Relaxed structures: VRu3

The outermost plane of Ru on both faces of a (111) film of VRu3 was replaced by Ni, Zn or Ir. The film has 16 atoms in its cell. They relaxed, at the in-plane lattice that an earlier step gave it.

A (111) film of VRu3, about 9 Å thick, relaxed in PBEsol:
16
Lattice="5.314 0 0 -2.657 4.602 0 0 0 19.5094" pbc="T T F"
Ru 0 1.546 6.555
Ru -1.318 3.829 6.555
Ru 1.318 3.829 6.555
V 2.657 1.534 6.686
Ru 1.337 0.772 8.629
Ru 3.977 0.772 8.629
V 0 3.068 8.573
Ru 2.657 3.058 8.629
V 0 0 10.937
Ru 2.657 0.01 10.881
Ru 1.337 2.296 10.881
Ru 3.977 2.296 10.881
V 2.657 1.534 12.823
Ru 0 1.522 12.955
Ru -1.339 3.841 12.955
Ru 1.339 3.841 12.955

A (111) film of VRu3, about 9 Å thick, relaxed in r2SCAN:
16
Lattice="5.314 0 0 -2.657 4.602 0 0 0 19.5094" pbc="T T F"
Ru 0 1.541 6.526
Ru -1.322 3.831 6.526
Ru 1.322 3.831 6.526
V 2.657 1.534 6.683
V 0 3.068 8.548
Ru 1.335 0.771 8.619
Ru 3.979 0.771 8.619
Ru 2.657 3.061 8.619
Ru 2.657 0.007 10.891
Ru 1.335 2.298 10.891
Ru 3.979 2.298 10.891
V 0 0 10.961
V 2.657 1.534 12.827
Ru 0 1.527 12.984
Ru -1.335 3.839 12.984
Ru 1.335 3.839 12.984

A (111) film of VRu3, about 9 Å thick, with Ni for the outermost Ru, relaxed in PBEsol:
16
Lattice="5.314 0 0 -2.657 4.602 0 0 0 19.4005" pbc="T T F"
Ni 0 1.62 6.599
Ni -1.254 3.792 6.599
Ni 1.254 3.792 6.599
V 2.657 1.534 6.75
V 0 3.068 8.541
Ru 1.319 0.762 8.62
Ru 3.995 0.762 8.62
Ru 2.657 3.079 8.62
Ru -1.319 2.306 10.781
Ru 1.319 2.306 10.781
Ru 0 4.591 10.781
V 0 0 10.86
V 2.657 1.534 12.65
Ni 0 1.448 12.802
Ni -1.403 3.878 12.802
Ni 1.403 3.878 12.802

A (111) film of VRu3, about 9 Å thick, with Ni for the outermost Ru, relaxed in r2SCAN:
16
Lattice="5.314 0 0 -2.657 4.602 0 0 0 19.4005" pbc="T T F"
Ni 0 1.618 6.57
Ni -1.256 3.793 6.57
Ni 1.256 3.793 6.57
V 2.657 1.534 6.744
V 0 3.068 8.516
Ru 1.32 0.762 8.611
Ru 3.994 0.762 8.611
Ru 2.657 3.077 8.611
Ru -1.32 2.306 10.79
Ru 1.32 2.306 10.79
Ru 0 4.593 10.79
V 0 0 10.885
V 2.657 1.534 12.656
Ni 0 1.45 12.831
Ni -1.401 3.877 12.831
Ni 1.401 3.877 12.831

A (111) film of VRu3, about 9 Å thick, with Zn for the outermost Ru, relaxed in PBEsol:
16
Lattice="5.314 0 0 -2.657 4.602 0 0 0 19.4005" pbc="T T F"
Zn 0 1.5 6.368
Zn -1.358 3.852 6.368
Zn 1.358 3.852 6.368
V 2.657 1.534 6.832
Ru 1.297 0.749 8.631
Ru 4.017 0.749 8.631
V 0 3.068 8.615
Ru 2.657 3.105 8.631
V 0 0 10.786
Ru -1.297 2.319 10.77
Ru 1.297 2.319 10.77
Ru 0 4.565 10.77
V 2.657 1.534 12.569
Zn 0 1.568 13.032
Zn -1.299 3.818 13.032
Zn 1.299 3.818 13.032

A (111) film of VRu3, about 9 Å thick, with Zn for the outermost Ru, relaxed in r2SCAN:
16
Lattice="5.314 0 0 -2.657 4.602 0 0 0 19.4005" pbc="T T F"
Zn 0 1.497 6.328
Zn -1.36 3.853 6.328
Zn 1.36 3.853 6.328
V 2.657 1.534 6.824
Ru 1.296 0.748 8.62
Ru 4.018 0.748 8.62
V 0 3.068 8.582
Ru 2.657 3.106 8.62
V 0 0 10.819
Ru -1.296 2.32 10.78
Ru 1.296 2.32 10.78
Ru 0 4.564 10.78
V 2.657 1.534 12.577
Zn 0 1.571 13.072
Zn -1.297 3.817 13.072
Zn 1.297 3.817 13.072

A (111) film of VRu3, about 9 Å thick, with Ir for the outermost Ru, relaxed in PBEsol:
16
Lattice="5.314 0 0 -2.657 4.602 0 0 0 19.4005" pbc="T T F"
Ir 0 1.552 6.475
Ir -1.313 3.826 6.475
Ir 1.313 3.826 6.475
V 2.657 1.534 6.614
V 0 3.068 8.506
Ru 1.347 0.778 8.617
Ru 3.967 0.778 8.617
Ru 2.657 3.047 8.617
Ru 2.657 0.021 10.783
Ru 1.347 2.29 10.783
Ru 3.967 2.29 10.783
V 0 0 10.895
V 2.657 1.534 12.787
Ir 0 1.516 12.926
Ir -1.344 3.844 12.926
Ir 1.344 3.844 12.926

A (111) film of VRu3, about 9 Å thick, with Ir for the outermost Ru, relaxed in r2SCAN:
16
Lattice="5.314 0 0 -2.657 4.602 0 0 0 19.4005" pbc="T T F"
Ir 0 1.551 6.447
Ir -1.314 3.827 6.447
Ir 1.314 3.827 6.447
V 2.657 1.534 6.611
V 0 3.068 8.482
Ru 1.347 0.778 8.61
Ru 3.967 0.778 8.61
Ru 2.657 3.047 8.61
Ru 2.657 0.021 10.79
Ru 1.347 2.29 10.79
Ru 3.967 2.29 10.79
V 0 0 10.918
V 2.657 1.534 12.79
Ir 0 1.517 12.953
Ir -1.343 3.843 12.953
Ir 1.343 3.843 12.953
